PbNb2S6 (P-31m)

This crystal was modelled from PbRu2O6 (P-31m) by replacing O by S, then replacing Ru by Nb.

The geometry is from r2SCAN (our DFT code, 500 eV cutoff) under symmetry constraints. Values from the hybrid HSE06 (our DFT code), PBEsol (our DFT code) and the machine-learned potential SevenNet-l3i5 follow a separate relaxation.

Computing times, on virtual CPUs of a shared AMD EPYC server
Method | k-points | One run
r2SCAN (our DFT code) | 5×5×7 | 35 s on 1 CPU
r2SCAN (VASP) | 5×5×7 | not given
PBEsol (our DFT code) | 5×5×7 | 29 s on 1 CPU
r2SCAN-L (VASP) | 5×5×7 | not given
r2SCAN (our DFT code, second run) | 5×5×7 | 27 s on 1 CPU
HSE06 (our DFT code) | 5×5×7 | 43 s on 4 CPUs
SevenNet-l3i5 | n/a | under 1 s on 1 CPU
One run is the wall time to compute the 9-atom cell from scratch, at fixed geometry with those k-points, plus any analysis of its bands, orbitals and charges, which differs between methods.

The cell's proportions changed by 39% as it relaxed. A machine-learned potential finds that this structure, once disturbed, distorts and gains at least 14 meV per atom. Spin-orbit coupling is left out of the properties listed below, though the crystal holds Pb. The formation energy's elemental references include the S8 molecule. The density of states is a broadened average over interpolated bands, and can be 20% or more from the value at the Fermi level itself.

The crystal is trigonal, P-31m (No. 162), with a = 6.348 Å, c = 6.193 Å. Its sites are S 6k (0, 0.3781, 0.270); Nb 2d (1/3, 2/3, 1/2); Pb 1a (0, 0, 0).

Property | Method and value
Band gap (eV) | r2SCAN gives 0.03, HSE06 gives 0.46, PBEsol gives 0.00
Formation energy (eV/atom) | r2SCAN gives −0.925, HSE06 gives −0.821, PBEsol gives −0.763, SevenNet-l3i5 gives −0.752
Volume per atom (Å³) | r2SCAN gives 24.02, HSE06 gives 24.05, PBEsol gives 22.93, SevenNet-l3i5 gives 24.43
Bulk modulus (GPa) | PBEsol gives 45, SevenNet-l3i5 gives 31
Density of states at E_F (states/eV per atom) | PBEsol gives 0.11
Shear modulus (GPa) | PBEsol gives 14, SevenNet-l3i5 gives 12
Debye temperature from elasticity (K) | PBEsol gives 205, SevenNet-l3i5 gives 191
Highest phonon at Γ (cm⁻¹) | PBEsol gives 369, SevenNet-l3i5 gives 352

At 0 K, PBEsol finds it unstable, with imaginary vibration at the zone centre (down to 109i cm⁻¹).